Relaxed structures: SnCuO2

Sheets with different numbers of (001) layers were taken from layered SnCuO2, stacked as in the bulk. Indices refer to the conventional cell of the ordered crystal (P4mm). Each sheet stands free in vacuum, and its atoms and in-plane lattice relaxed.

SnCuO2 (P4mm), relaxed in PBE+D3(BJ):
{"group": "P4mm", "cell": {"a": 3.827, "c": 4.27}, "sites": [["Cu", "1b", 0.5, 0.5, 0.868], ["O", "2c", 0, 0.5, 0.95], ["Sn", "1a", 0, 0, 0.2321]]}
